Relaxed structures: Ga2Ge2O7

Films of Ga2Ge2O7 with (001) faces were cut to different thicknesses. Each has the bulk's composition, and bare surfaces. Indices refer to the conventional cell of the ordered crystal (C2/c). The in-plane lattice was held at the bulk's, and all atoms relaxed.

The (001) surface of Ga2Ge2O7 (C2/c), 4.6 Å film, relaxed in PBE (VASP):
11
Lattice="5.4821 -0.0002 0 -0.5087 5.4584 0 0 0 17.2112" pbc="T T F"
O 4.547 3.875 6.873
O 1.665 2.944 7.038
Ga 2.832 4.302 7.107
O 2.782 0.429 7.726
Ge 0.177 3.106 7.999
O 5.199 1.509 8.606
Ge 3.651 0.902 9.212
O 0.567 4.016 9.486
Ga 2.198 3.606 10.104
O 3.442 4.894 10.173
O 2.782 1.939 10.338

The (001) surface of Ga2Ge2O7 (C2/c), 9.3 Å film, relaxed in PBE (VASP):
22
Lattice="5.4821 -0.0002 0 -0.5087 5.4584 0 0 0 21.841" pbc="T T F"
O 4.834 3.869 6.992
Ga 3.105 4.158 7.326
O 1.929 2.804 7.381
O 2.894 0.339 7.51
Ge 0.383 3.071 8.169
O 5.179 1.553 8.738
Ge 3.549 0.928 9.039
O 0.753 4.012 9.684
O 3.503 4.748 9.801
O 2.53 1.773 10.149
Ga 2.365 3.496 10.785
Ga -0.383 4.696 11.056
O -0.039 0.961 11.692
O 3.962 3.444 12.04
O 1.229 4.18 12.157
Ge 4.424 1.806 12.802
O 2.794 1.181 13.103
Ge 1.599 5.121 13.672
O 5.079 2.395 14.331
Ga 4.36 4.034 14.515
O 0.054 5.388 14.46
O 2.63 4.324 14.849

The (001) surface of Ga2Ge2O7 (C2/c), 13.9 Å film, relaxed in PBE (VASP):
33
Lattice="5.4821 -0.0002 0 -0.5087 5.4584 0 0 0 26.4708" pbc="T T F"
O 4.778 3.918 6.982
Ga 3.045 4.203 7.3
O 1.862 2.858 7.39
O 2.859 0.393 7.484
Ge 0.319 3.143 8.184
O 5.096 1.648 8.788
Ge 3.477 0.972 9.032
O 0.71 4.103 9.679
O 3.462 4.818 9.81
O 2.413 1.792 10.124
Ga 2.327 3.528 10.74
Ga -0.42 4.754 11.089
O -0.035 0.979 11.81
O 3.938 3.42 11.925
O 1.218 4.197 12.15
Ge 4.381 1.911 12.804
O 2.834 1.17 13.235
Ge 1.731 5.02 13.666
O 5.153 2.498 14.321
O 0.188 5.321 14.545
O 2.758 4.044 14.661
Ga 4.446 4.077 15.382
Ga 0.439 1.456 15.731
O 2.176 1.532 16.347
O 4.742 0.207 16.661
O 5.199 3.013 16.792
Ge 3.091 0.549 17.438
O 2.06 4.332 17.683
Ge 0.637 3.492 18.287
O 3.61 1.218 18.986
O 1.064 1.982 19.081
Ga 5.316 0.679 19.171
O -0.23 4.438 19.489
